Relaxed structures: MgScPd6

In MgScPd6, a fraction x of the Pd atoms was replaced by Pt. Every composition used one cell of 16 atoms with 12 of these sites, and the atoms and the lattice relaxed.

MgScPd6 (P4/mmm), relaxed in PBEsol:
{"group": "P4/mmm", "cell": {"a": 3.928, "c": 7.837}, "sites": [["Mg", "1b", 0, 0, 0.5], ["Pd", "1c", 0.5, 0.5, 0], ["Pd", "1d", 0.5, 0.5, 0.5], ["Pd", "4i", 0, 0.5, 0.251], ["Sc", "1a", 0, 0, 0]]}

MgScPd6 (P4/mmm), relaxed in HSE06:
{"group": "P4/mmm", "cell": {"a": 3.971, "c": 7.903}, "sites": [["Mg", "1b", 0, 0, 0.5], ["Pd", "1c", 0.5, 0.5, 0], ["Pd", "1d", 0.5, 0.5, 0.5], ["Pd", "4i", 0, 0.5, 0.2503], ["Sc", "1a", 0, 0, 0]]}

MgScPd6 (P4/mmm), relaxed in HSEsol:
{"group": "P4/mmm", "cell": {"a": 3.931, "c": 7.801}, "sites": [["Mg", "1b", 0, 0, 0.5], ["Pd", "1c", 0.5, 0.5, 0], ["Pd", "1d", 0.5, 0.5, 0.5], ["Pd", "4i", 0, 0.5, 0.2505], ["Sc", "1a", 0, 0, 0]]}

MgScPd5Pt (I212121), relaxed in PBEsol:
{"group": "I2_12_12_1", "cell": {"a": 5.553, "b": 5.553, "c": 15.693}, "sites": [["Mg", "4b", 0.25, 0.4985, 0], ["Pd", "4a", 0.2489, 0, 0.25], ["Pd", "4b", 0.25, 0.0036, 0.5], ["Pd", "4c", 0, 0.25, 0.1236], ["Pd", "4c", 0, 0.25, 0.6254], ["Pd", "4c", 0, 0.25, 0.8757], ["Pt", "4c", 0, 0.25, 0.3754], ["Sc", "4a", 0.249, 0.5, 0.25]]}

MgScPd5Pt (I212121), relaxed in HSE06:
{"group": "I2_12_12_1", "cell": {"a": 5.586, "b": 5.587, "c": 15.917}, "sites": [["Mg", "4b", 0.25, 0.4991, 0], ["Pd", "4a", 0.2497, 0, 0.25], ["Pd", "4b", 0.25, 0.004, 0.5], ["Pd", "4c", 0, 0.25, 0.1237], ["Pd", "4c", 0, 0.25, 0.6257], ["Pd", "4c", 0, 0.25, 0.8756], ["Pt", "4c", 0, 0.25, 0.3751], ["Sc", "4a", 0.2477, 0.5, 0.25]]}

MgScPd5Pt (I212121), relaxed in HSEsol:
{"group": "I2_12_12_1", "cell": {"a": 5.534, "b": 5.535, "c": 15.713}, "sites": [["Mg", "4b", 0.25, 0.4984, 0], ["Pd", "4a", 0.2492, 0, 0.25], ["Pd", "4b", 0.25, 0.0037, 0.5], ["Pd", "4c", 0, 0.25, 0.1238], ["Pd", "4c", 0, 0.25, 0.6256], ["Pd", "4c", 0, 0.25, 0.8756], ["Pt", "4c", 0, 0.25, 0.3753], ["Sc", "4a", 0.2487, 0.5, 0.25]]}

Mg2Sc2Pd5Pt7 (I-42m), relaxed in PBEsol:
{"group": "I-42m", "cell": {"a": 5.568, "c": 15.635}, "sites": [["Mg", "4c", 0, 0.5, 0], ["Pd", "2b", 0, 0, 0.5], ["Pd", "8i", 0.2497, 0.2497, 0.3756], ["Pt", "2a", 0, 0, 0], ["Pt", "4e", 0, 0, 0.2508], ["Pt", "8i", 0.2496, 0.2496, 0.1241], ["Sc", "4d", 0, 0.5, 0.25]]}

Mg2Sc2Pd5Pt7 (I-42m), relaxed in HSE06:
{"group": "I-42m", "cell": {"a": 5.62, "c": 15.617}, "sites": [["Mg", "4c", 0, 0.5, 0], ["Pd", "2b", 0, 0, 0.5], ["Pd", "8i", 0.2496, 0.2496, 0.3757], ["Pt", "2a", 0, 0, 0], ["Pt", "4e", 0, 0, 0.2506], ["Pt", "8i", 0.2495, 0.2495, 0.124], ["Sc", "4d", 0, 0.5, 0.25]]}

Mg2Sc2Pd5Pt7 (I-42m), relaxed in HSEsol:
{"group": "I-42m", "cell": {"a": 5.565, "c": 15.5}, "sites": [["Mg", "4c", 0, 0.5, 0], ["Pd", "2b", 0, 0, 0.5], ["Pd", "8i", 0.2496, 0.2496, 0.3756], ["Pt", "2a", 0, 0, 0], ["Pt", "4e", 0, 0, 0.2505], ["Pt", "8i", 0.2497, 0.2497, 0.1239], ["Sc", "4d", 0, 0.5, 0.25]]}

Mg2Sc2Pd3Pt9 (I4/mmm), relaxed in PBEsol:
{"group": "I4/mmm", "cell": {"a": 5.548, "c": 15.764}, "sites": [["Mg", "4d", 0, 0.5, 0.25], ["Pd", "2b", 0, 0, 0.5], ["Pd", "4e", 0, 0, 0.2507], ["Pt", "2a", 0, 0, 0], ["Pt", "16m", 0.2497, 0.2497, 0.3746], ["Sc", "4c", 0, 0.5, 0]]}

Mg2Sc2Pd3Pt9 (I4/mmm), relaxed in HSE06:
{"group": "I4/mmm", "cell": {"a": 5.562, "c": 15.934}, "sites": [["Mg", "4d", 0, 0.5, 0.25], ["Pd", "2b", 0, 0, 0.5], ["Pd", "4e", 0, 0, 0.2509], ["Pt", "2a", 0, 0, 0], ["Pt", "16m", 0.2498, 0.2498, 0.3747], ["Sc", "4c", 0, 0.5, 0]]}

Mg2Sc2Pd3Pt9 (I4/mmm), relaxed in HSEsol:
{"group": "I4/mmm", "cell": {"a": 5.518, "c": 15.767}, "sites": [["Mg", "4d", 0, 0.5, 0.25], ["Pd", "2b", 0, 0, 0.5], ["Pd", "4e", 0, 0, 0.2508], ["Pt", "2a", 0, 0, 0], ["Pt", "16m", 0.2497, 0.2497, 0.3746], ["Sc", "4c", 0, 0.5, 0]]}

MgScPt6 (P4/mmm), relaxed in r2SCAN:
{"group": "P4/mmm", "cell": {"a": 3.96, "c": 7.878}, "sites": [["Mg", "1b", 0, 0, 0.5], ["Pt", "1c", 0.5, 0.5, 0], ["Pt", "1d", 0.5, 0.5, 0.5], ["Pt", "4i", 0, 0.5, 0.2525], ["Sc", "1a", 0, 0, 0]]}

MgScPt6 (P4/mmm), relaxed in PBEsol:
{"group": "P4/mmm", "cell": {"a": 3.937, "c": 7.833}, "sites": [["Mg", "1b", 0, 0, 0.5], ["Pt", "1c", 0.5, 0.5, 0], ["Pt", "1d", 0.5, 0.5, 0.5], ["Pt", "4i", 0, 0.5, 0.2518], ["Sc", "1a", 0, 0, 0]]}

MgScPt6 (P4/mmm), relaxed in HSE06:
{"group": "P4/mmm", "cell": {"a": 3.951, "c": 7.86}, "sites": [["Mg", "1b", 0, 0, 0.5], ["Pt", "1c", 0.5, 0.5, 0], ["Pt", "1d", 0.5, 0.5, 0.5], ["Pt", "4i", 0, 0.5, 0.2527], ["Sc", "1a", 0, 0, 0]]}

MgScPt6 (P4/mmm), relaxed in HSEsol:
{"group": "P4/mmm", "cell": {"a": 3.919, "c": 7.796}, "sites": [["Mg", "1b", 0, 0, 0.5], ["Pt", "1c", 0.5, 0.5, 0], ["Pt", "1d", 0.5, 0.5, 0.5], ["Pt", "4i", 0, 0.5, 0.2526], ["Sc", "1a", 0, 0, 0]]}
